RbK2ReO4 (I-4)

The starting structure is a calculated one from the Alexandria database (agm004761206).

The geometry is from PBEsol (GPAW, 800 eV cutoff) under symmetry constraints. Single-point runs followed with the hybrid HSE06 (Quantum ESPRESSO). Values from the machine-learned potential MACE-MPA-0 follow a separate relaxation.

Computing times, on virtual CPUs of a shared Intel Xeon server
Method | k-points | One run
PBEsol (GPAW) | 5×5×5 | 4 min on 2 CPUs
r2SCAN (VASP) | 5×5×5 | not given
SCAN+rVV10 (VASP) | 5×5×5 | not given
HSE06 (Quantum ESPRESSO) | 3×3×3 | not given
revPBE0 (VASP) | 3×3×3 | not given
MACE-MPA-0 | n/a | under 1 s on 1 CPU
One run is the wall time to compute the 8-atom cell from scratch, at fixed geometry with those k-points, plus any analysis of its bands, orbitals and charges, which differs between methods. Semilocal runs correct the energies, forces and stresses of revPBE0 (VASP) for a coarse k-mesh, and a single run's time leaves them out.

The HSE06 k-mesh misses a band edge, which was reached by a step of 0.15 eV along the PBEsol bands. Spin-orbit coupling is left out of the properties listed below, though the crystal holds Re.

The crystal is tetragonal (I-4). Its primitive cell in POSCAR format:
RbK2ReO4
1.0
-3.1181 3.1181 3.9472
3.1181 -3.1181 3.9472
3.1181 3.1181 -3.9472
O K Rb Re
4 2 1 1
Direct
0.5919 0.114 0.0999
0.508 0.4081 0.5222
0.0141 0.492 0.9001
0.886 0.9859 0.4778
0.5 0.5 0
0.25 0.75 0.5
0 0 0
0.75 0.25 0.5

Band gap (eV): PBEsol gives 2.00, HSE06 gives 3.43
Formation energy (eV/atom): PBEsol gives −1.683, MACE-MPA-0 gives −1.764
Volume per atom (Å³): PBEsol gives 19.19, MACE-MPA-0 gives 20.33
Bulk modulus (GPa): PBEsol gives 32, MACE-MPA-0 gives 28
Shear modulus (GPa): PBEsol gives 14, MACE-MPA-0 gives 11

In PBEsol the gap is indirect; the valence edge is mainly Re d and O p; the conduction edge is mainly Re d and O p.

At 0 K, PBEsol finds no imaginary vibration at the zone centre, though MACE-MPA-0 finds it unstable, with imaginary vibration in a supercell of 64 atoms (down to 33i cm⁻¹).